Relaxed structures: Li2PtSb

Films of Li2PtSb with (110) faces were cut to different thicknesses. Each has the bulk's composition, and bare surfaces. The in-plane lattice was held at the bulk's, and all atoms relaxed.

The (110) surface of Li2PtSb (F-43m), 4.5 Å film, relaxed in PBE:
8
Lattice="6.3606 0 0 0 4.4976 0 0 0 15.2488" pbc="T T F"
Li 1.828 0 6.304
Sb 4.604 0 6.364
Li 6.164 2.249 6.577
Pt 3.305 2.249 7.042
Pt 0.125 0 8.207
Li 2.983 0 8.672
Sb 1.424 2.249 8.885
Li 5.009 2.249 8.944

The (110) surface of Li2PtSb (F-43m), 9.0 Å film, relaxed in PBE:
16
Lattice="6.3606 0 0 0 4.4976 0 0 0 19.7464" pbc="T T F"
Sb 4.656 0 6.184
Li 1.736 0 6.527
Li 6.108 2.249 6.719
Pt 3.376 2.249 6.892
Pt 6.224 0 8.498
Li 3.357 0 8.577
Sb 1.56 2.249 8.787
Li 4.786 2.249 9.044
Li 1.605 0 10.702
Sb 4.741 0 10.96
Li 0.177 2.249 11.169
Pt 3.044 2.249 11.248
Pt 0.195 0 12.855
Li 2.928 0 13.027
Li 4.916 2.249 13.22
Sb 1.476 2.249 13.563

The (110) surface of Li2PtSb (F-43m), 13.5 Å film, relaxed in PBE:
24
Lattice="6.3606 0 0 0 4.4976 0 0 0 24.244" pbc="T T F"
Sb 4.655 0 6.188
Li 1.756 0 6.446
Li 6.146 2.249 6.648
Pt 3.35 2.249 6.864
Pt 6.298 0 8.431
Li 3.295 0 8.62
Sb 1.547 2.249 8.793
Li 4.833 2.249 8.946
Li 1.525 0 10.87
Sb 4.81 0 10.902
Pt 3.123 2.249 11.076
Li 0.005 2.249 11.215
Li 3.186 0 13.029
Pt 6.304 0 13.168
Sb 1.63 2.249 13.342
Li 4.706 2.249 13.374
Li 1.652 0 15.298
Sb 4.728 0 15.451
Li 0.115 2.249 15.624
Pt 3.118 2.249 15.813
Pt 0.17 0 17.38
Li 2.965 0 17.596
Li 4.936 2.249 17.798
Sb 1.475 2.249 18.056

The (110) surface of Li2PtSb (F-43m), 18.0 Å film, relaxed in PBE:
32
Lattice="6.3606 0 0 0 4.4976 0 0 0 28.7416" pbc="T T F"
Sb 4.647 0 6.213
Li 1.75 0 6.495
Li 6.133 2.249 6.658
Pt 3.347 2.249 6.882
Pt 6.274 0 8.467
Li 3.302 0 8.648
Sb 1.537 2.249 8.791
Li 4.828 2.249 8.963
Li 1.56 0 10.866
Sb 4.794 0 10.947
Pt 3.117 2.249 11.065
Li 0.04 2.249 11.171
Li 3.144 0 13.126
Pt 0.039 0 13.151
Sb 1.608 2.249 13.337
Li 4.765 2.249 13.278
Sb 4.789 0 15.404
Li 1.584 0 15.463
Pt 3.22 2.249 15.59
Li 6.324 2.249 15.616
Li 3.221 0 17.571
Pt 6.297 0 17.677
Sb 1.614 2.249 17.794
Li 4.74 2.249 17.876
Li 1.647 0 19.779
Sb 4.717 0 19.95
Li 0.122 2.249 20.094
Pt 3.094 2.249 20.275
Pt 0.166 0 21.86
Li 2.953 0 22.083
Li 4.931 2.249 22.247
Sb 1.467 2.249 22.528
